Crystal record: LiCrF5 (P21/c)

The starting structure is that of LiMnF5 (P21/c), with Mn replaced by Cr.

Method
VASP relaxed the atoms and the lattice in PBE+U, with PBE PAW potentials (Li_sv, F, Cr_pv), a 520 eV cutoff, Gaussian smearing of 0.05 eV, U = 3.7 eV on Cr d and 4×3×3 k-points along the computed cell's own vectors. r2SCAN was run once at that geometry, with no U, from the same starting spins. Its potential for Cr has the 3p shell in the core. The spins are collinear and spin–orbit coupling is left out, so no moment has an orbital part. An atom's moment is the part within a sphere round it, so the atoms' moments needn't add up to the cell's. In a test, such moments on V to Ni lay typically 0.2 to 0.4 μB from measured ordered moments. In a test, a search of spin orders like the one below ended with antiparallel spins for three in four known antiferromagnets, and with parallel ones for seven in eight ferromagnets.

Computing times, on virtual CPUs of a shared Intel Xeon server
Method | k-points | Work | Runs | Total CPU time
PBE+U (VASP) | 4×3×3 | 1 cell of 28 atoms, relaxed | 7 | 8.7 h
r2SCAN (VASP) | 4×3×3 | 1 cell of 28 atoms, fixed geometry | 1 | 2.5 h
A total includes any relaxation, mostly from another method's geometry, and further runs for band edges, spin states, other properties or references, whose cells and meshes can differ.

The atoms moved far, or the cell changed much in shape, as it relaxed. So its bonds may not be those of the starting structure. The relaxed crystal lies within 0.1 Å of the higher symmetry C2/c. In a test of crystals so near a higher symmetry, about one in twenty had stopped over 1 meV per atom short of its minimum. The PBE+U formation energy is against the pure elements, each relaxed by the same method but with no U on Cr. It includes the fitted corrections of Wang et al. (2021) that the Materials Project uses: −0.462 eV for each F and −1.999 eV for each Cr. In a test on known compounds, such values lay typically 0.05 eV per atom from measured enthalpies, and over 0.18 in one case of ten. It doesn't show whether the crystal is stable against other compounds.

Structure
The crystal is monoclinic, P21/c (No. 14), with a = 7.504 Å, b = 7.654 Å, c = 7.848 Å, β = 118.7°. These and the sites are of the conventional cell, and the computed one has 28 atoms.

Element | Site | Position | Spin moment in PBE+U (μB) | Spin moment in r2SCAN (μB)
Li | 4e | 0.2497, 0.8890, 0.0001 | 0.00 | 0.00
F | 4e | 0.5630, 0.2686, 0.0134 | 0.01 | 0.01
F | 4e | 0.3687, 0.0119, 0.2353 | 0.01 | 0.01
F | 4e | 0.0629, 0.7314, 0.0138 | −0.01 | −0.01
F | 4e | 0.2513, 0.4345, 0.0025 | 0.00 | 0.00
F | 4e | 0.1276, 0.4885, 0.2647 | −0.01 | −0.01
Cr | 2c | 0, 0, 1/2 | 2.01 | 1.95
Cr | 2d | 1/2, 0, 1/2 | −2.01 | −1.95

Results
Property | Method and value
Net spin moment of the 28-atom cell | PBE+U gives 0.00 μB, r2SCAN gives 0.00 μB
Formation energy | PBE+U gives −2.858 eV/atom
Volume | PBE+U gives 14.12 Å³ per atom

In PBE+U the state given has antiparallel spins that cancel, and a gap at the computed k-points. Its spins started with sizes of 4 μB on Cr. The crystal was first relaxed from a start with parallel spins, and two other patterns of signs were then tried at that geometry. The lower lay 2 meV per atom of Cr below the first state, so it was relaxed in its turn and is the one given. The first had parallel spins, with a net moment of 8.00 μB for this cell. So small a difference leaves the true order open. The relaxation kept the symmetry of the atoms and their starting spins. Any distortions of under 0.02 Å were then averaged out.